Crystal record: Sr2ZnSi3 (Cm)

This crystal was built from Sr2ZnAl3 (Cm) by replacing Al by Si.

Our DFT code relaxed the cell in PBEsol, with our DFT code's soft PAW datasets, plane waves to 420 eV, Gaussian smearing of 0.1 eV. A copy was also relaxed with the machine-learned potential PET-OMat-S.

Computing times, on virtual CPUs of a shared AMD EPYC server
Method | k-points | One run
PBEsol (our DFT code) | 10×10×7 | 77 s on 1 CPU
r2SCAN (our DFT code) | 10×10×7 | 69 s on 1 CPU
mBEEF (VASP) | 10×10×7 | not given
HSE06 (our DFT code) | 8×8×6 | 1.7 min on 4 CPUs
HSE03 (our DFT code) | 8×8×6 | 2 min on 4 CPUs
PET-OMat-S | n/a | under 1 s on 1 CPU
One run is the wall time to compute the 6-atom cell from scratch, at fixed geometry with those k-points, plus any analysis of its bands, orbitals and charges, which differs between methods.

The plasma energy is the unscreened one, from the bands' slopes on the Fermi surface, which was sampled on a fine grid of its own, and not on the k-mesh. It is not the plasmon's energy, which is shifted by transitions between bands. Among metals that have been measured, Drude fits to optical data mostly come within 10% of such values for simple and noble metals. They are up to about 40% lower for transition metals and their compounds, and lower still for strongly correlated ones. The mean over directions is a root mean square. The resistivity is only the part that phonons cause in a perfect, ordered crystal, by the Boltzmann equation with harmonic phonons and no thermal expansion. In tests, half of 74 compounds measured 1.1 to 2 times r2SCAN's value, or 1.2 to 2.1 times PBEsol's, in part from their defects. A quarter measured more, carbides often several times as much, and a few about a third less than was computed. The mean over directions is the inverse of the mean conductivity, and is near a polycrystal's value.

data_Sr2ZnSi3
_symmetry_space_group_name_H-M 'Cm'
_symmetry_Int_Tables_number 8
_cell_length_a 10.578
_cell_length_b 4.285
_cell_length_c 7.162
_cell_angle_alpha 90
_cell_angle_beta 126.78
_cell_angle_gamma 90
loop_
_atom_site_label
_atom_site_fract_x
_atom_site_fract_y
_atom_site_fract_z
Si1 0.655 0 0.4844
Si2 0.2997 0 0.6224
Si3 0.2396 0 0.9053
Zn1 0.5951 0 0.7777
Sr1 0.0049 0 0.0247
Sr2 0.892 0 0.3768

Method | Formation energy (eV/atom) | Volume per atom (Å³) | Resistivity from phonons at 300 K (mean over directions), in μΩ cm | Drude plasma energy (mean over directions), in eV
PBEsol | −0.353 | 21.67 | 89.5 | 2.43
PET-OMat-S | −0.293 | 22.90 | n/a | n/a

It has no band gap in PBEsol. It has none in HSE06 or HSE03 either.

At 0 K, PBEsol finds no imaginary vibration in a supercell of 108 atoms.